Relaxed structures: CuIn2Al3O8

In CuIn2Al3O8, one In atom in 4 (site 2 of 2) was replaced by Ga, Sn or Hg. All runs used one cell of 28 atoms, in which the atoms and the lattice relaxed.

CuIn2Al3O8 (P1), spin-polarized, relaxed in PBE:
28
Lattice="-6.5378 0.0004 0.0002 3.269 0.5608 -5.7165 1.6349 -8.5489 0.0001" pbc="T T T"
In -1.634 -7.859 -5.67
In 1.635 -7.859 -5.67
O -1.634 -4.925 -5.326
O 1.635 -4.925 -5.326
Cu -1.632 -2.317 -5.249
Cu 1.637 -2.317 -5.249
O -1.635 -0.421 -4.841
O 1.634 -0.421 -4.841
O -1.634 -6.993 -3.6
O 1.635 -6.993 -3.6
Al -1.634 -5.126 -3.47
Al 1.635 -5.127 -3.47
O -1.634 -3.179 -3.03
O 1.635 -3.18 -3.03
In -3.269 -8.247 -2.829
In 0 -8.247 -2.829
O -3.269 -5.12 -2.571
O 0 -5.12 -2.571
Al -3.269 -2.83 -2.227
Al 0 -2.83 -2.227
O -3.269 -0.988 -1.998
O 0 -0.989 -1.998
O -3.269 -7.246 -0.873
O 0 -7.246 -0.873
Al -3.269 -5.38 -0.599
Al 0 -5.38 -0.599
O -3.268 -3.549 -0.588
O 0.001 -3.549 -0.588

Ga substituting for In (site 2 of 2) in CuIn2Al3O8 (P1), 1 in 4, relaxed in PBE:
28
Lattice="-6.4733 0.0668 0.0162 3.2453 0.4803 -5.6681 1.7062 -8.4963 -0.0684" pbc="T T T"
In 1.625 -7.92 -5.673
In 4.857 -7.934 -5.664
O -1.547 -4.967 -5.33
O 1.67 -5.007 -5.338
Cu 2.103 -2.12 -5.251
Cu -1.178 -2.184 -5.221
O -1.738 -0.443 -4.717
O 1.482 -0.48 -4.578
O -1.701 -6.996 -3.558
O 1.732 -7.023 -3.571
Al -1.585 -5.111 -3.482
Al 1.66 -5.145 -3.492
O 1.644 -3.215 -3.079
O -1.557 -3.134 -3.061
Ga 3.246 -8.169 -2.857
In 0.024 -8.168 -2.825
O 0.032 -5.207 -2.598
O -3.192 -5.041 -2.586
Al -3.205 -2.78 -2.255
Al 0.063 -2.746 -2.273
O -3.326 -0.936 -1.998
O 0.073 -0.922 -2.024
O -3.204 -7.222 -1.005
O 0.026 -7.249 -0.872
Al -3.176 -5.333 -0.655
O 0.075 -3.543 -0.669
Al 0.045 -5.363 -0.646
O -3.121 -3.509 -0.627

Sn substituting for In (site 2 of 2) in CuIn2Al3O8 (P1), 1 in 4, relaxed in PBE:
28
Lattice="-6.5686 -0.0535 -0.0272 3.265 0.549 -5.7969 1.5724 -8.488 -0.0465" pbc="T T T"
In -1.638 -7.871 -5.785
In 1.651 -7.886 -5.783
O -1.686 -4.992 -5.44
O 1.579 -4.956 -5.431
Cu -2.153 -2.12 -5.436
Cu 1.135 -2.092 -5.423
O 1.781 -0.46 -4.766
O -1.534 -0.45 -4.838
O -1.719 -7.015 -3.655
O 1.683 -6.991 -3.658
Al -1.673 -5.113 -3.571
Al 1.609 -5.091 -3.565
O -1.662 -3.197 -3.13
O 1.594 -3.182 -3.133
Sn -3.306 -8.254 -2.897
In -0.026 -8.213 -2.878
O -0.033 -5.152 -2.678
O -3.319 -5.096 -2.685
Al -3.327 -2.927 -2.357
Al -0.03 -2.864 -2.328
O -3.309 -1.046 -2.096
O 0.056 -1.001 -2.07
O -3.286 -7.252 -0.981
O -0.008 -7.242 -0.903
O -3.358 -3.578 -0.69
O -0.06 -3.576 -0.688
Al -3.319 -5.38 -0.625
Al -0.037 -5.378 -0.616

Hg substituting for In (site 2 of 2) in CuIn2Al3O8 (P1), 1 in 4, spin-polarized, relaxed in PBE:
28
Lattice="-6.5954 0.0003 -0.0016 3.2963 0.613 -5.7827 1.6492 -8.4299 0.0903" pbc="T T T"
O -1.666 -4.633 -5.308
O 1.664 -4.618 -5.3
Cu -1.646 -2.421 -5.084
Cu 1.645 -2.403 -5.118
O 1.645 -0.476 -5.076
O -1.646 -0.492 -4.939
O -1.528 -6.82 -3.712
O 1.527 -6.81 -3.711
Al -1.648 -5.034 -3.457
Al 1.646 -5.021 -3.452
O -1.665 -3.111 -3.027
O 1.662 -3.059 -3.003
Hg 1.645 0.298 -2.915
In 0.003 -8.094 -2.82
O -3.304 -5.036 -2.548
O 0.004 -4.93 -2.523
Al -3.286 -2.753 -2.196
Al -0.015 -2.786 -2.201
O -3.169 -0.966 -1.974
O -0.13 -0.983 -1.987
O 0.001 -7.082 -0.804
O -3.297 -7.1 -0.663
O -3.304 -3.452 -0.562
Al -3.302 -5.285 -0.544
Al 0.004 -5.257 -0.545
O 0.008 -3.413 -0.533
In -4.939 -8.377 0.077
In -1.653 -8.361 0.084
